Computed properties of Rh2CdPbGe2 (Cm)

Rh2CdPbGe2 was modelled from Rh2CdPb3 (Fmm2; itself made from RhPb2 by substitution) by replacing 66.7% of the Pb by Ge in an ordered pattern.

Quantum ESPRESSO relaxed the cell in PBE, with SPMS 1.0 norm-conserving PBE pseudopotentials, cutoffs of 50 Ry for the orbitals and 200 Ry for the density, and Gaussian smearing of 0.1 eV. A copy was also relaxed with the machine-learned potential SevenNet-0 and LDA (VASP).

Computing times, on virtual CPUs of a shared server
Method | k-points | One run
PBE (Quantum ESPRESSO) | 8×8×8 | 2.3 min on 8 CPUs
LDA (VASP) | 8×8×8 | not given
SCAN (VASP) | 8×8×8 | not given
SevenNet-0 | n/a | under 1 s on 1 CPU
One run is the wall time to compute the 6-atom cell from scratch, at fixed geometry with those k-points, plus any analysis of its bands, orbitals and charges, which differs between methods.

A machine-learned potential finds that this structure, once disturbed, distorts and gains at least 12 meV per atom. The density of states is a broadened average over interpolated bands, and can be 20% or more from the value at the Fermi level itself.

Property | Method and value
Formation energy (eV/atom) | PBE gives −0.134, SevenNet-0 gives −0.230, LDA gives −0.173
Volume per atom (Å³) | PBE gives 18.71, SevenNet-0 gives 18.74, LDA gives 17.45
Bulk modulus (GPa) | SevenNet-0 gives 98
Density of states within 0.4 eV of E_F (states/eV per atom) | PBE gives 0.52, LDA gives 0.48

It has no band gap in PBE.

At 0 K, SevenNet-0 finds it unstable, with imaginary vibration in a supercell of 48 atoms (down to 66i cm⁻¹).

Monoclinic, Cm (No. 8), with a = 8.889 Å, b = 5.680 Å, c = 6.203 Å, β = 134.2°
Rh 4b (0.005, 0.250, 0.527)
Cd 2a (0.854, 0, 0.011)
Ge 2a (0.183, 0, 0.007), 2a (0.310, 0, 0.635)
Pb 2a (0.643, 0, 0.291)